Relaxed structures: SnHgSe2

Sheets with different numbers of (0001) layers were taken from layered SnHgSe2, stacked as in the bulk. Indices refer to the conventional cell of the ordered crystal (R3m). Each sheet stands free in vacuum, and its atoms and in-plane lattice relaxed.

SnHgSe2 (R3m), relaxed in LDA (CP2K):
{"group": "R3m", "cell": {"a": 4.098, "c": 23.158}, "sites": [["Hg", "3a", 0, 0, 0.9934], ["Se", "3a", 0, 0, 0.6149], ["Se", "3a", 0, 0, 0.8375], ["Sn", "3a", 0, 0, 0.1119]]}

A sheet of SnHgSe2 (R3m), 1 layer, relaxed in r2SCAN+D3(BJ) (our DFT code):
4
Lattice="4.2126 0 0 -2.1063 3.6482 0 0 0 18.2279" pbc="T T F"
Se 2.106 1.216 6.61
Hg 0 0 7.441
Sn 0 0 10.335
Se 2.106 1.216 11.677

A sheet of SnHgSe2 (R3m), 1 layer, relaxed in rVV10 (our DFT code):
4
Lattice="4.2983 0 0 -2.1491 3.7224 0 0 0 18.2279" pbc="T T F"
Se 2.149 1.241 6.551
Hg 0 0 7.409
Sn 0 0 10.374
Se 2.149 1.241 11.73

A sheet of SnHgSe2 (R3m), 1 layer, relaxed in LDA (CP2K):
4
Lattice="4.1571 0 0 -2.0785 3.6001 0 0 0 18.2279" pbc="T T F"
Se 2.079 1.2 6.63
Hg 0 0 7.49
Sn 0 0 10.3
Se 2.079 1.2 11.643

A sheet of SnHgSe2 (R3m), 2 layers, relaxed in r2SCAN+D3(BJ) (our DFT code):
8
Lattice="4.2104 0 0 -2.1052 3.6464 0 0 0 26.2402" pbc="T T F"
Se 2.105 1.215 6.597
Hg 0 0 7.438
Sn 0 0 10.321
Se 2.105 1.215 11.656
Se 0 2.431 14.63
Hg 2.105 1.215 15.484
Sn 2.105 1.215 18.357
Se 0 2.431 19.692

A sheet of SnHgSe2 (R3m), 2 layers, relaxed in rVV10 (our DFT code):
8
Lattice="4.3059 0 0 -2.153 3.7291 0 0 0 26.2402" pbc="T T F"
Se 2.153 1.243 6.548
Hg 0 0 7.399
Sn 0 0 10.359
Se 2.153 1.243 11.711
Se 0 2.486 14.571
Hg 2.153 1.243 15.449
Sn 2.153 1.243 18.395
Se 0 2.486 19.742

A sheet of SnHgSe2 (R3m), 2 layers, relaxed in LDA (CP2K):
8
Lattice="4.1323 0 0 -2.0661 3.5787 0 0 0 26.2402" pbc="T T F"
Se 2.066 1.193 6.711
Hg 0 0 7.624
Sn 0 0 10.423
Se 2.066 1.193 11.78
Se 0 2.386 14.473
Hg 2.066 1.193 15.428
Sn 2.066 1.193 18.199
Se 0 2.386 19.537

A sheet of SnHgSe2 (R3m), 3 layers, relaxed in r2SCAN+D3(BJ) (our DFT code):
12
Lattice="4.1933 0 0 -2.0967 3.6315 0 0 0 34.2526" pbc="T T F"
Se 2.097 1.211 6.568
Hg 0 0 7.448
Sn 0 0 10.321
Se 2.097 1.211 11.659
Se 0 2.421 14.599
Hg 2.097 1.211 15.499
Sn 2.097 1.211 18.346
Se 0 2.421 19.68
Se 0 0 22.619
Hg 0 2.421 23.518
Sn 0 2.421 26.372
Se 0 0 27.708

A sheet of SnHgSe2 (R3m), 3 layers, relaxed in rVV10 (our DFT code):
12
Lattice="4.2964 0 0 -2.1482 3.7208 0 0 0 34.2526" pbc="T T F"
Se 2.148 1.24 6.519
Hg 0 0 7.395
Sn 0 0 10.349
Se 2.148 1.24 11.704
Se 0 2.481 14.548
Hg 2.148 1.24 15.455
Sn 2.148 1.24 18.384
Se 0 2.481 19.735
Se 0 0 22.579
Hg 0 2.481 23.484
Sn 0 2.481 26.419
Se 0 0 27.767

A sheet of SnHgSe2 (R3m), 3 layers, relaxed in LDA (CP2K):
12
Lattice="4.1259 0 0 -2.063 3.5731 0 0 0 34.2526" pbc="T T F"
Se 2.063 1.191 6.826
Hg 0 0 7.754
Sn 0 0 10.551
Se 2.063 1.191 11.911
Se 0 2.382 14.582
Hg 2.063 1.191 15.555
Sn 2.063 1.191 18.321
Se 0 2.382 19.674
Se 0 0 22.345
Hg 0 2.382 23.316
Sn 0 2.382 26.081
Se 0 0 27.42
